Monoclinic YScTl2Se4 from first principles

The starting structure is a calculated one from the Alexandria database (agm004815664).

Method
VASP relaxed the cell in r2SCAN, with PBE PAW potentials (Sc_sv, Se, Y_sv, Tl_d), a 500 eV cutoff, Gaussian smearing of 0.02 eV. That geometry also served for the hybrid HSE06 (VASP). A copy was also relaxed with PBEsol (VASP).

Computing times, on virtual CPUs of a shared AMD EPYC server
Method | k-points | One run
r2SCAN (VASP) | 4×6×3 | not given
r2SCAN (GPAW) | 4×6×3 | 7.9 min on 4 CPUs
PBEsol (VASP) | 4×6×3 | not given
rSCAN (GPAW) | 4×6×3 | 8.4 min on 4 CPUs
TASK (GPAW) | 4×6×3 | 6.2 min on 2 CPUs
PBE0 (VASP) | 2×4×2 | not given
HSE06 (VASP) | 2×4×2 | not given
One run is the wall time to compute the 8-atom cell from scratch, at fixed geometry with those k-points, plus any analysis of its bands, orbitals and charges, which differs between methods.

Spin-orbit coupling is left out of the properties listed below, though the crystal holds Tl.

Structure
The crystal is monoclinic (P2/m). Its primitive cell in JSON:
{"lattice_angstrom": [[7.0462, 0.0, -0.0004], [0.0, 4.0694, 0.0], [-2.3449, 0.0, 7.7263]], "species": ["Sc", "Se", "Se", "Se", "Se", "Y", "Tl", "Tl"], "fractional": [[0.5, 0.0, 0.5], [0.245, 0.0, 0.7017], [0.755, 0.0, 0.2983], [0.2783, 0.5, 0.3032], [0.7217, 0.5, 0.6968], [0.0, 0.5, 0.5], [0.0, 0.0, 0.0], [0.5, 0.5, 0.0]]}

Properties
Band gap (eV): r2SCAN gives 1.09, HSE06 gives 1.31, PBEsol gives 0.48
Formation energy (eV/atom): r2SCAN gives −1.536, PBEsol gives −1.300
Volume per atom (Å³): r2SCAN gives 27.69, PBEsol gives 26.40
Bulk modulus (GPa): r2SCAN gives 45, PBEsol gives 47

In r2SCAN the gap is indirect; the valence edge is mainly Se p and Tl s; the conduction edge is mainly Sc d. PBE0 typically makes a semiconductor's gap 0.5 eV too wide. The hybrid PBE0 in the program VASP disagrees on the band gap, giving 1.91 eV. TASK in the program GPAW disagrees on the band gap, giving 1.67 eV.

Stability
At 0 K, the machine-learned potential PET-OMat-S finds no imaginary vibration in a supercell of 16 atoms.